Relaxed structures: MgIn6Sn2

Films of MgIn6Sn2 were cut with (0001), (10-10) or (10-11) faces. Each has the bulk's composition, and bare surfaces. Indices refer to the conventional cell of the ordered crystal (P-3m1). The in-plane lattice was held at the bulk's, and all atoms relaxed.

MgIn6Sn2 (P-3m1), relaxed in LDA (SIESTA):
{"group": "P-3m1", "cell": {"a": 5.127, "c": 9.824}, "sites": [["In", "2c", 0, 0, 0.3326], ["In", "2d", "1/3", "2/3", 0.1195], ["In", "2d", "1/3", "2/3", 0.4623], ["Mg", "1a", 0, 0, 0], ["Sn", "2d", "1/3", "2/3", 0.7996]]}

The (0001) surface of MgIn6Sn2 (P-3m1), 9.9 Å film, relaxed in PBEsol (our DFT code):
9
Lattice="5.1706 0 0 -2.5853 4.4779 0 0 0 22.1399" pbc="T T F"
In 2.585 1.493 7.147
In 0 0 7.76
Sn 0 2.985 8.844
In 2.585 1.493 10.232
Mg 0 0 11.07
In 0 2.985 11.908
Sn 2.585 1.493 13.296
In 0 0 14.38
In 0 2.985 14.993

The (0001) surface of MgIn6Sn2 (P-3m1), 9.9 Å film, relaxed in LDA (SIESTA):
9
Lattice="5.1272 0 0 -2.5636 4.4403 0 0 0 22.1399" pbc="T T F"
In 2.564 1.48 7.192
In 0 0 7.767
Sn 0 2.96 8.824
In 2.564 1.48 10.263
Mg 0 0 11.07
In 0 2.96 11.877
Sn 2.564 1.48 13.316
In 0 0 14.373
In 0 2.96 14.948

The (10-10) surface of MgIn6Sn2 (P-3m1), 9.0 Å film, relaxed in PBEsol (our DFT code):
18
Lattice="5.1706 0 0 0 9.8899 0 0 0 20.4639" pbc="T T F"
In 0 4.52 6.838
In 0 1.266 6.858
Sn 0 8.043 6.962
In 2.585 2.808 7.727
In 2.585 6.236 7.698
Mg 2.585 9.48 7.838
Sn 0 2.706 9.705
In 0 5.933 9.687
In 0 9.265 9.748
In 2.585 0.625 10.716
In 2.585 3.957 10.777
Sn 2.585 7.184 10.758
Mg 0 0.41 12.626
In 0 7.082 12.737
In 0 3.654 12.766
Sn 2.585 1.847 13.502
In 2.585 5.37 13.626
In 2.585 8.624 13.606

The (10-10) surface of MgIn6Sn2 (P-3m1), 9.0 Å film, relaxed in LDA (SIESTA):
18
Lattice="5.1272 0 0 0 9.8214 0 0 0 20.4639" pbc="T T F"
In 0 1.44 6.802
In 0 4.688 6.852
Sn 0 8.126 6.97
In 2.564 3.025 7.63
In 2.564 6.384 7.728
Mg 2.564 9.666 7.791
Sn 0 2.773 9.642
In 0 5.984 9.703
In 0 9.343 9.698
In 2.564 0.478 10.766
In 2.564 3.838 10.761
Sn 2.564 7.048 10.822
Mg 0 0.155 12.673
In 0 3.437 12.736
In 0 6.797 12.834
Sn 2.564 1.695 13.494
In 2.564 5.133 13.612
In 2.564 8.381 13.662

The (10-11) surface of MgIn6Sn2 (P-3m1), 8.2 Å film, relaxed in PBEsol (our DFT code):
18
Lattice="5.1706 0 0 -2.5853 10.8564 0 0 0 20.774" pbc="T T F"
In 0 6.663 6.913
In 0 3.43 6.991
Sn 0 0.403 7.435
In 2.585 5.01 7.868
Mg 2.585 1.851 8.106
In 0 9.531 8.423
In 2.585 7.908 8.913
Sn 0 5.204 9.805
In 0 1.891 10.059
In 2.585 3.65 10.715
Sn 2.585 0.337 10.969
In 2.585 8.49 11.861
In 0 6.867 12.351
Mg 0 3.69 12.668
In 0 0.531 12.906
Sn 2.585 5.138 13.339
In 2.585 2.111 13.783
In 0 9.735 13.861

The (10-11) surface of MgIn6Sn2 (P-3m1), 8.2 Å film, relaxed in LDA (SIESTA):
18
Lattice="5.1272 0 0 -2.5636 10.7784 0 0 0 20.774" pbc="T T F"
In 0 3.514 7.02
In 0 6.688 6.993
Sn 0 0.476 7.399
In 2.564 5.073 7.953
Mg 2.564 1.942 8.09
In 0 9.549 8.353
In 2.564 7.985 8.914
Sn 0 5.162 9.86
In 0 1.885 10.046
In 2.564 3.616 10.728
Sn 2.564 0.339 10.914
In 2.564 8.295 11.86
In 0 6.731 12.421
Mg 0 3.559 12.683
In 0 0.428 12.821
Sn 2.564 5.025 13.375
In 2.564 1.987 13.754
In 0 9.592 13.781
